Relaxed structures: Pt2HgTe3

Biaxial strain was applied to Pt2HgTe3 in the (0001) plane. Positive strain is tensile. Indices refer to the conventional cell of the ordered crystal (P-3m1). The atoms and the rest of the lattice relaxed, so that the only stress is the imposed one.

Pt2HgTe3 (P-3m1), relaxed in PBEsol (VASP):
{"group": "P-3m1", "cell": {"a": 7.892, "c": 5.385}, "sites": [["Hg", "2d", "1/3", "2/3", 0.6843], ["Pt", "1a", 0, 0, 0], ["Pt", "3e", 0, 0.5, 0], ["Te", "6i", 0.1716, 0.3431, 0.2502]]}

Pt2HgTe3 (P-3m1), -1% biaxial strain in the (0001) plane, relaxed in r2SCAN (VASP):
{"group": "P-3m1", "cell": {"a": 7.877, "c": 5.625}, "sites": [["Hg", "2d", "1/3", "2/3", 0.684], ["Pt", "1a", 0, 0, 0], ["Pt", "3e", 0, 0.5, 0], ["Te", "6i", 0.1715, 0.343, 0.2429]]}

Pt2HgTe3 (P-3m1), -1% biaxial strain in the (0001) plane, relaxed in PBEsol (VASP):
{"group": "P-3m1", "cell": {"a": 7.814, "c": 5.449}, "sites": [["Hg", "2d", "1/3", "2/3", 0.6842], ["Pt", "1a", 0, 0, 0], ["Pt", "3e", 0, 0.5, 0], ["Te", "6i", 0.1713, 0.3426, 0.2522]]}

Pt2HgTe3 (P-3m1), -2% biaxial strain in the (0001) plane, relaxed in r2SCAN (VASP):
{"group": "P-3m1", "cell": {"a": 7.798, "c": 5.686}, "sites": [["Hg", "2d", "1/3", "2/3", 0.6843], ["Pt", "1a", 0, 0, 0], ["Pt", "3e", 0, 0.5, 0], ["Te", "6i", 0.1712, 0.3424, 0.2449]]}

Pt2HgTe3 (P-3m1), -2% biaxial strain in the (0001) plane, relaxed in PBEsol (VASP):
{"group": "P-3m1", "cell": {"a": 7.735, "c": 5.511}, "sites": [["Hg", "2d", "1/3", "2/3", 0.6838], ["Pt", "1a", 0, 0, 0], ["Pt", "3e", 0, 0.5, 0], ["Te", "6i", 0.1711, 0.3422, 0.2541]]}

Pt2HgTe3 (P-3m1), -3% biaxial strain in the (0001) plane, relaxed in r2SCAN (VASP):
{"group": "P-3m1", "cell": {"a": 7.718, "c": 5.747}, "sites": [["Hg", "2d", "1/3", "2/3", 0.6841], ["Pt", "1a", 0, 0, 0], ["Pt", "3e", 0, 0.5, 0], ["Te", "6i", 0.171, 0.342, 0.2467]]}

Pt2HgTe3 (P-3m1), -3% biaxial strain in the (0001) plane, relaxed in PBEsol (VASP):
{"group": "P-3m1", "cell": {"a": 7.656, "c": 5.573}, "sites": [["Hg", "2d", "1/3", "2/3", 0.6834], ["Pt", "1a", 0, 0, 0], ["Pt", "3e", 0, 0.5, 0], ["Te", "6i", 0.1709, 0.3418, 0.2559]]}

Pt2HgTe3 (P-3m1), -3% biaxial strain in the (0001) plane, other dimensions held, relaxed in r2SCAN (VASP):
{"group": "P-3m1", "cell": {"a": 7.718, "c": 5.565}, "sites": [["Hg", "2d", "1/3", "2/3", 0.6815], ["Pt", "1a", 0, 0, 0], ["Pt", "3e", 0, 0.5, 0], ["Te", "6i", 0.1711, 0.3422, 0.2529]]}

Pt2HgTe3 (P-3m1), -3% biaxial strain in the (0001) plane, other dimensions held, relaxed in PBEsol (VASP):
{"group": "P-3m1", "cell": {"a": 7.656, "c": 5.387}, "sites": [["Hg", "2d", "1/3", "2/3", 0.6819], ["Pt", "1a", 0, 0, 0], ["Pt", "3e", 0, 0.5, 0], ["Te", "6i", 0.1709, 0.3419, 0.2624]]}
